Relaxed structures: Au3Ag8

The outermost plane of Ag on both faces of a (100) film of Au3Ag8 was replaced by Cu, Zn or Pd. The film has 22 atoms in its cell. They relaxed, at the in-plane lattice that an earlier step gave it.

A (100) film of Au3Ag8, about 9 Å thick ({510} on the underlying cubic axes), relaxed in PBEsol:
22
Lattice="10.3298 0 0 0 4.061 0 0 0 21.3351" pbc="T T F"
Ag 1.713 0 6.61
Ag 3.628 2.031 6.962
Ag 5.611 0 7.322
Au 7.556 2.031 7.752
Ag 9.524 0 7.971
Au 1.156 2.031 8.412
Ag 3.215 0 8.91
Au 5.183 2.031 9.307
Ag 7.191 0 9.677
Ag 9.188 2.031 10.042
Ag 0.827 0 10.438
Ag 2.791 2.031 10.897
Ag 4.761 0 11.293
Ag 6.758 2.031 11.658
Au 8.766 0 12.028
Ag 0.404 2.031 12.425
Au 2.463 0 12.923
Ag 4.424 2.031 13.364
Au 6.392 0 13.583
Ag 8.338 2.031 14.013
Ag 10.321 0 14.373
Ag 1.906 2.031 14.725

A (100) film of Au3Ag8, about 9 Å thick ({510} on the underlying cubic axes), with Cu for the outermost Ag, relaxed in PBEsol:
22
Lattice="10.3298 0 0 0 4.061 0 0 0 21.1152" pbc="T T F"
Cu 1.733 0 6.844
Ag 3.542 2.031 6.889
Ag 5.572 0 7.211
Au 7.536 2.031 7.617
Ag 9.519 0 7.821
Au 1.129 2.031 8.281
Ag 3.246 0 8.866
Au 5.193 2.031 9.208
Ag 7.183 0 9.553
Ag 9.164 2.031 9.897
Ag 0.819 0 10.299
Ag 2.8 2.031 10.816
Ag 4.785 0 11.218
Ag 6.765 2.031 11.563
Au 8.756 0 11.907
Ag 0.373 2.031 12.25
Au 2.49 0 12.834
Ag 4.429 2.031 13.295
Au 6.413 0 13.498
Ag 8.376 2.031 13.904
Ag 0.076 0 14.227
Cu 1.886 2.031 14.271

A (100) film of Au3Ag8, about 9 Å thick ({510} on the underlying cubic axes), with Zn for the outermost Ag, relaxed in PBEsol:
22
Lattice="10.3298 0 0 0 4.061 0 0 0 21.1152" pbc="T T F"
Zn 1.681 0 6.789
Ag 3.556 2.031 6.888
Ag 5.582 0 7.21
Au 7.526 2.031 7.6
Ag 9.479 0 7.821
Au 1.098 2.031 8.266
Ag 3.254 0 8.865
Au 5.195 2.031 9.204
Ag 7.172 0 9.56
Ag 9.152 2.031 9.891
Ag 0.825 0 10.316
Ag 2.794 2.031 10.799
Ag 4.797 0 11.224
Ag 6.777 2.031 11.555
Au 8.754 0 11.911
Ag 0.364 2.031 12.251
Au 2.521 0 12.849
Ag 4.469 2.031 13.294
Au 6.423 0 13.515
Ag 8.366 2.031 13.905
Ag 0.063 0 14.227
Zn 1.938 2.031 14.326

A (100) film of Au3Ag8, about 9 Å thick ({510} on the underlying cubic axes), with Pd for the outermost Ag, relaxed in PBEsol:
22
Lattice="10.3298 0 0 0 4.061 0 0 0 21.1152" pbc="T T F"
Pd 1.7 0 6.651
Ag 3.585 2.031 6.878
Ag 5.582 0 7.215
Au 7.529 2.031 7.615
Ag 9.504 0 7.846
Au 1.143 2.031 8.347
Ag 3.22 0 8.845
Au 5.188 2.031 9.201
Ag 7.179 0 9.554
Ag 9.164 2.031 9.913
Ag 0.808 0 10.312
Ag 2.81 2.031 10.803
Ag 4.785 0 11.202
Ag 6.77 2.031 11.561
Au 8.761 0 11.914
Ag 0.399 2.031 12.271
Au 2.476 0 12.769
Ag 4.444 2.031 13.269
Au 6.419 0 13.5
Ag 8.367 2.031 13.9
Ag 0.033 0 14.237
Pd 1.918 2.031 14.464
